Relaxed structures: PdSiS2Se

In PdSiS2Se, every Pd atom was replaced by Ni or Cu. Each began in the structure of PdSiS2Se, and the atoms and the lattice relaxed within its symmetry.

NiSiS2Se (C2/m), held on the lattice of PdSiS2Se, relaxed in rev-vdW-DF2 (VASP):
{"group": "C2/m", "cell": {"a": 14.188, "b": 3.455, "c": 9.288, "beta": 107.5}, "sites": [["Ni", "4i", 0.1137, 0, 0.4783], ["S", "4i", 0.1263, 0, 0.9414], ["S", "4i", 0.1634, 0.5, 0.6332], ["Se", "4i", 0.0904, 0.5, 0.3], ["Si", "4i", 0.0806, 0.5, 0.7929]]}
